Relaxed structures: MgZnAl4O8

One point defect at a time was put into MgZnAl4O8: O vacancy (next to 3 Al and 1 Zn); Zn-on-Al antisite; Li interstitial. The perfect cell has 28 atoms. Its lattice was held, and the atoms relaxed.

A neutral Zn-on-Al antisite in MgZnAl4O8 (F-43m), 28-atom cell, spin-polarized, relaxed in PBEsol (VASP):
28
Lattice="4.0508 0 4.0508 4.0508 0 -4.0508 0 8.1015 0" pbc="T T T"
Zn 2.032 6.057 -2.019
O 2.918 1.122 -1.133
Al 3.031 3.032 -1.02
Al 5.089 5.055 -1
O 5.199 6.945 -1.023
O 4.946 3.14 -0.893
O 3.159 4.95 -0.891
Mg 4.048 0.019 -0.003
Mg 0.009 4.033 0.009
O 0.859 1.01 0.859
O 3.158 3.14 0.895
O 4.962 4.924 0.912
O 7.102 7.236 0.876
Al 7.06 1.037 1.002
Al 5.069 3.034 1.018
Al 3.051 5.055 1.039
Zn 1.015 7.084 1.015
O 5.16 1.15 1.109
O 6.971 2.938 1.125
O 3.027 6.945 1.148
O 1.165 5.065 1.165
Zn 2.02 2.037 2.02
O 5.176 2.938 2.92
Al 5.053 1.037 3.009
O 2.952 5.162 2.952
Al 3.03 7.079 3.03
O 3.132 0.911 3.132
O 4.927 7.236 3.051

A neutral Li interstitial in MgZnAl4O8 (F-43m), 28-atom cell, relaxed in PBEsol (VASP):
29
Lattice="4.0508 0 4.0508 4.0508 0 -4.0508 0 8.1015 0" pbc="T T T"
Mg 4.251 4.15 -3.837
O 4.829 0.809 -3.257
Al 5.065 7.08 -3.021
O 5.271 5.246 -2.814
Zn 5.896 1.83 -2.192
Zn 2.033 6.066 -2.002
O 2.895 1.149 -1.141
Li 7.015 3.132 -1.066
O 5.191 6.992 -1.087
Al 3.03 3.038 -1.006
O 7.038 5.099 -1.048
Al 7.088 7.076 -0.998
O 7.157 0.928 -0.929
O 4.979 3.159 -0.897
O 3.163 4.935 -0.872
Al 5.083 5.103 -0.95
Mg 4.025 0.018 -0.01
O 3.138 3.159 0.944
O 4.955 4.944 0.92
O 7.184 7.176 0.897
Al 7.023 0.989 0.995
Al 5.055 3.04 1.02
Al 3.086 5.102 1.048
O 5.151 1.137 1.115
O 6.975 2.948 1.07
O 2.948 6.992 1.155
O 5.106 2.947 2.939
Al 5.03 0.989 2.987
O 4.932 7.176 3.149
